Relaxed structures: U2PN2

In U2PN2, one P atom in 6 was replaced by As, Se or Sb. All runs used one cell of 30 atoms, in which the atoms and the lattice relaxed.

U2PN2 (P-3m1), spin-polarized, relaxed in PBEsol:
{"group": "P-3m1", "cell": {"a": 3.735, "c": 6.42}, "sites": [["N", "2d", "1/3", "2/3", 0.6251], ["P", "1a", 0, 0, 0], ["U", "2d", "1/3", "2/3", 0.2784]]}

As substituting for P in U2PN2 (P-3m1), 1 in 6, spin-polarized, relaxed in PBEsol:
{"group": "P-31m", "cell": {"a": 6.481, "c": 12.899}, "sites": [["As", "1a", 0, 0, 0], ["N", "6k", 0, 0.3313, 0.8112], ["N", "6k", 0, 0.3349, 0.3135], ["P", "1b", 0, 0, 0.5], ["P", "2c", "1/3", "2/3", 0], ["P", "2d", "1/3", "2/3", 0.5], ["U", "6k", 0, 0.3327, 0.6382], ["U", "6k", 0, 0.338, 0.1417]]}

Se substituting for P in U2PN2 (P-3m1), 1 in 6, spin-polarized, relaxed in PBEsol:
{"group": "P-31m", "cell": {"a": 6.485, "c": 12.907}, "sites": [["N", "6k", 0, 0.3313, 0.8113], ["N", "6k", 0, 0.3349, 0.3137], ["P", "1b", 0, 0, 0.5], ["P", "2c", "1/3", "2/3", 0], ["P", "2d", "1/3", "2/3", 0.5], ["Se", "1a", 0, 0, 0], ["U", "6k", 0, 0.3327, 0.6381], ["U", "6k", 0, 0.339, 0.1422]]}

Sb substituting for P in U2PN2 (P-3m1), 1 in 6, spin-polarized, relaxed in PBEsol:
{"group": "P-31m", "cell": {"a": 6.504, "c": 13.054}, "sites": [["N", "6k", 0, 0.3275, 0.8081], ["N", "6k", 0, 0.3383, 0.3161], ["P", "1b", 0, 0, 0.5], ["P", "2c", "1/3", "2/3", 0], ["P", "2d", "1/3", "2/3", 0.5], ["Sb", "1a", 0, 0, 0], ["U", "6k", 0, 0.3313, 0.6361], ["U", "6k", 0, 0.3465, 0.1472]]}
